Relaxed structures: Ni3Al

Films of Ni3Al with (311) faces were cut to different thicknesses. Each has the bulk's composition, and bare surfaces. The in-plane lattice was held at the bulk's, and all atoms relaxed.

The (311) surface of Ni3Al (Pm-3m), 4.2 Å film, spin-polarized, relaxed in PBEsol:
16
Lattice="4.9768 0 0 -2.4884 8.2531 0 0 0 16.1829" pbc="T T F"
Ni 1.239 1.961 6.571
Ni 3.738 1.961 6.571
Al 0 6.007 6.759
Ni 2.488 6.073 6.952
Ni -1.213 8.011 7.335
Ni 1.213 8.011 7.335
Al 2.488 3.775 7.523
Ni 0 3.751 7.582
Ni 2.488 1.501 8.601
Al 0 1.477 8.66
Ni -1.213 5.495 8.848
Ni 1.213 5.495 8.848
Ni 2.488 7.432 9.231
Al 0 7.498 9.424
Ni 1.25 3.291 9.612
Ni 3.727 3.291 9.612

The (311) surface of Ni3Al (Pm-3m), 5.3 Å film, spin-polarized, relaxed in PBEsol:
20
Lattice="4.9768 0 0 -2.4884 8.2531 0 0 0 17.2439" pbc="T T F"
Ni 1.256 1.869 6.623
Ni 3.72 1.869 6.623
Al 0 6.03 6.569
Ni 2.488 6.049 6.631
Ni 0 3.76 7.503
Al 2.488 3.781 7.51
Ni -1.233 7.884 7.563
Ni 1.233 7.884 7.563
Al 0 1.501 8.622
Ni 2.488 1.501 8.622
Ni -1.244 5.627 8.622
Ni 1.244 5.627 8.622
Ni 1.256 3.37 9.681
Ni 3.721 3.37 9.681
Al 0 7.473 9.734
Ni 2.488 7.494 9.741
Ni 1.256 1.132 10.62
Ni 3.72 1.132 10.62
Ni 0 5.205 10.613
Al 2.488 5.224 10.675

The (311) surface of Ni3Al (Pm-3m), 6.4 Å film, spin-polarized, relaxed in PBEsol:
24
Lattice="4.9768 0 0 -2.4884 8.2531 0 0 0 18.3048" pbc="T T F"
Al 0 6.043 6.598
Ni 1.252 1.871 6.651
Ni 3.725 1.871 6.651
Ni 2.488 6.047 6.664
Ni 0 3.77 7.517
Al 2.488 3.778 7.488
Ni -1.244 7.902 7.542
Ni 1.244 7.902 7.542
Al 0 1.506 8.682
Ni 2.488 1.501 8.65
Ni -1.245 5.607 8.651
Ni 1.245 5.607 8.651
Al 0 7.498 9.623
Ni 1.245 3.397 9.653
Ni 3.732 3.397 9.653
Ni 2.488 7.502 9.655
Ni 1.244 1.102 10.763
Ni 3.733 1.102 10.763
Ni 0 5.234 10.788
Al 2.488 5.225 10.817
Ni 2.488 2.956 11.641
Al 0 2.96 11.707
Ni -1.252 7.132 11.654
Ni 1.252 7.132 11.654
